Crystal record: V3WN4 (P-6m2)

This crystal was built from Nb3WN4 (P-6m2; itself made from NbN by substitution) by replacing Nb by V.

PBE: plane-wave DFT (VASP), gave the structure
PET-MAD-S 1.6: machine-learned potential, relaxed for itself

Computing times, on virtual CPUs of a shared server
Method | k-points | One run
PBE (VASP) | 14×14×3 | 90 s on 1 CPU
PET-MAD-S 1.6 | n/a | under 1 s on 1 CPU
One run is the wall time to compute the 8-atom cell from scratch, at fixed geometry with those k-points, plus any analysis of its bands, orbitals and charges, which differs between methods.

The density of states is a broadened average over interpolated bands, and can be 20% or more from the value at the Fermi level itself.

The crystal is hexagonal (P-6m2). Its primitive cell in POSCAR format:
V3WN4
1.0
2.7955 0 0
-1.3978 2.421 0
0 0 10.7805
N V W
4 3 1
Direct
0.3333 0.6667 0.8696
0.3333 0.6667 0.1304
0.3333 0.6667 0.3771
0.3333 0.6667 0.6229
0.6667 0.3333 0.2567
0.6667 0.3333 0.5
0.6667 0.3333 0.7433
0.6667 0.3333 0

Formation energy (eV/atom): PBE gives −0.952, PET-MAD-S 1.6 gives −1.123
Volume per atom (Å³): PBE gives 9.12, PET-MAD-S 1.6 gives 8.99
Bulk modulus (GPa): PET-MAD-S 1.6 gives 311
Density of states at E_F (states/eV per atom): PBE gives 0.32

It has no band gap in PBE, and the states at the Fermi level are mainly V d.

At 0 K, PET-MAD-S 1.6 finds no imaginary vibration in a supercell of 32 atoms.